Ti5NbC2As2 (Amm2)

Ti5NbC2As2 was built from Nb3CAs (Cmcm) by replacing 83.3% of the Nb by Ti in an ordered pattern.

The geometry is from r2SCAN (VASP, 520 eV cutoff) under symmetry constraints. Values from PBEsol (GPAW) and the machine-learned potential PET-MAD-S 1.6 follow a separate relaxation.

Computing times, on virtual CPUs of a shared Intel Xeon server
Method | k-points | One run
r2SCAN (VASP) | 10×10×4 | not given
r2SCAN (GPAW) | 10×10×4 | 7 min on 8 CPUs
PBEsol (GPAW) | 10×10×4 | 3.6 min on 8 CPUs
mBEEF (VASP) | 10×10×4 | not given
PET-MAD-S 1.6 | n/a | under 1 s on 1 CPU
PBEsol+DMFT (w2dynamics) | 12×12×4 | not given
One run is the wall time to compute the 10-atom cell from scratch, at fixed geometry with those k-points, plus any analysis of its bands, orbitals and charges, which differs between methods. DMFT's k-points and times are for primitive cells, which can have fewer atoms, and one run covers its bands and all the iterations of its loop.

The formation energy's elemental references include diamond-cubic C. The density of states is a broadened average over interpolated bands, and can be 20% or more from the value at the Fermi level itself.

The crystal is orthorhombic (Amm2). Its primitive cell in extended XYZ format, in Å:
10
Lattice="1.6464 -5.1551 0 1.6464 5.1551 0 0 0 8.1756" pbc="T T T"
C 1.646 -5.144 0.033
C 1.646 -5.144 4.055
As 1.646 2.547 2.044
As 1.646 -2.587 6.132
Ti 1.646 -4.585 2.044
Ti 1.646 -1.339 0.436
Ti 1.646 1.347 7.756
Ti 1.646 1.347 4.507
Ti 1.646 -1.339 3.652
Nb 1.646 4.586 6.132

At 0 K, PET-MAD-S 1.6 finds no imaginary vibration in a supercell of 80 atoms. Its r2SCAN energy of mixing from Nb3CAs and Ti3CAs in the Cmcm structure is −9 meV/atom.

Property | Method and value
Formation energy (eV/atom) | r2SCAN gives −1.009, PBEsol gives −0.953, PET-MAD-S 1.6 gives −0.987
Volume per atom (Å³) | r2SCAN gives 13.88, PBEsol gives 13.52, PET-MAD-S 1.6 gives 13.83
Bulk modulus (GPa) | PET-MAD-S 1.6 gives 153
Density of states within 0.4 eV of E_F (states/eV per atom) | r2SCAN gives 0.44, PBEsol gives 0.46

It has no band gap in r2SCAN, and the states at the Fermi level are mainly Ti d. Dynamical mean-field theory (PBEsol+DMFT in w2dynamics; U = 3 eV and J = 0.48 eV on Nb d; U = 3.7 eV and J = 0.57 eV on Ti d; a static U of 2 eV on As p) describes the paramagnet at 600 K. Such results depend on U and J, and some true Mott insulators stay metals. The paramagnet is a Fermi liquid. It has a mass enhancement of 1.1 and no large unscreened d moment.